Crystal record: MgSnSe3 (R-3)

This crystal was built from MgGeO3 (R-3) by replacing O by Se, then replacing Ge by Si, then replacing Si by Sn.

The geometry is from r2SCAN (our DFT code, 500 eV cutoff) under symmetry constraints. Single-point runs followed with the hybrid HSE06 (VASP). Values from PBEsol (VASP) follow a separate relaxation.

Computing times, on virtual CPUs of a shared AMD EPYC server
Method | k-points | One run
r2SCAN (our DFT code) | 5×5×5 | 59 s on 1 CPU
PBEsol (VASP) | 5×5×5 | not given
GLLB-SC (GPAW) | 5×5×5 | not given
MS-PBEl (VASP) | 5×5×5 | not given
HSE06 (VASP) | 3×3×3 | not given
N12-SX (VASP) | 3×3×3 | not given
One run is the wall time to compute the 10-atom cell from scratch, at fixed geometry with those k-points, plus any analysis of its bands, orbitals and charges, which differs between methods.

Property | Method and value
Band gap (eV) | r2SCAN gives 0.65, HSE06 gives 0.91, PBEsol gives 0.15
Formation energy (eV/atom) | r2SCAN gives −0.775, PBEsol gives −0.655
Volume per atom (Å³) | r2SCAN gives 24.64, PBEsol gives 24.32
Bulk modulus (GPa) | PBEsol gives 59

In r2SCAN the gap is indirect; the valence edge is mainly Se p; the conduction edge is mainly Sn s, Se p, Se s and Mg s.

At 0 K, r2SCAN finds no imaginary vibration at the zone centre.

The crystal is trigonal (R-3). Its primitive cell in JSON:
{"lattice_angstrom": [[3.4067, 1.9668, 6.1298], [-3.4067, 1.9668, 6.1298], [0.0, -3.9337, 6.1298]], "species": ["Se", "Se", "Se", "Se", "Se", "Se", "Mg", "Mg", "Sn", "Sn"], "fractional": [[0.4533, 0.7435, 0.0573], [0.5467, 0.2565, 0.9427], [0.7435, 0.0573, 0.4533], [0.2565, 0.9427, 0.5467], [0.0573, 0.4533, 0.7435], [0.9427, 0.5467, 0.2565], [0.855, 0.855, 0.855], [0.145, 0.145, 0.145], [0.6526, 0.6526, 0.6526], [0.3474, 0.3474, 0.3474]]}